LiInMn4Rh6 (I4/mmm)

LiInMn4Rh6 was built from MgMn2Rh3 (P4/mmm) by replacing Mg by In, then replacing 50% of the In by Li in an ordered pattern.

r2SCAN: meta-GGA DFT (VASP), gave the structure
PBEsol: plane-wave DFT (Quantum ESPRESSO), relaxed for itself
PET-OMat-S: machine-learned potential, relaxed for itself

Computing times, on virtual CPUs of a shared Intel Xeon server
Method | k-points | One run
r2SCAN (VASP) | 7×7×7 | not given
r2SCAN (GPAW) | 7×7×7 | 44 min on 8 CPUs
PBEsol (Quantum ESPRESSO) | 7×7×7 | not given
v2-sregTM (VASP) | 7×7×7 | not given
PET-OMat-S | n/a | under 1 s on 1 CPU
PBEsol+DMFT (w2dynamics) | 8×8×8 | not given
One run is the wall time to compute the 12-atom cell from scratch, at fixed geometry with those k-points, plus any analysis of its bands, orbitals and charges, which differs between methods. DMFT's k-points and times are for primitive cells, which can have fewer atoms, and one run covers its bands and all the iterations of its loop.

r2SCAN tends to overstate a metal's moments. The formation energy's elemental references include antiferromagnetic fcc Mn. The density of states is a broadened average over interpolated bands, and can be 20% or more from the value at the Fermi level itself. The spins were started parallel, and another order may lie lower.

Property | r2SCAN | PBEsol | PET-OMat-S
Formation energy (eV/atom) | −0.400 | −0.184 | −0.250
Spin moment per atom (μB) | 1.37 | 1.25 | n/a
Volume per atom (Å³) | 14.19 | 13.66 | 14.28
Bulk modulus (GPa) | n/a | n/a | 146
Density of states within 0.4 eV of E_F (states/eV per atom) | 0.83 | 0.81 | n/a

It has no band gap in r2SCAN, and the states at the Fermi level are mainly Rh d and Mn d. Dynamical mean-field theory (PBEsol+DMFT in w2dynamics; U = 6 eV and J = 0.76 eV on Mn d; U = 4.5 eV and J = 0.67 eV on Rh d) describes the paramagnet at 600 K. Such results depend on U and J. The paramagnet is a bad metal, in which d electrons of Mn scatter too strongly to form quasiparticles, so it has no mass enhancement. It has unscreened d moments of up to 3.8 μB.

At 0 K, PET-OMat-S finds no imaginary vibration in a supercell of 48 atoms. Its r2SCAN energy of mixing from InMn2Rh3 and LiMn2Rh3 in the P4/mmm structure is −17 meV/atom.

data_LiInMn4Rh6
_symmetry_space_group_name_H-M 'I4/mmm'
_symmetry_Int_Tables_number 139
_cell_length_a 4.277
_cell_length_b 4.277
_cell_length_c 18.622
_cell_angle_alpha 90
_cell_angle_beta 90
_cell_angle_gamma 90
loop_
_atom_site_label
_atom_site_fract_x
_atom_site_fract_y
_atom_site_fract_z
Li1 0 0 0
In1 0 0 0.5
Mn1 0 0 0.1682
Mn2 0 0 0.3306
Rh1 0 0.5 0.25
Rh2 0 0.5 0.0899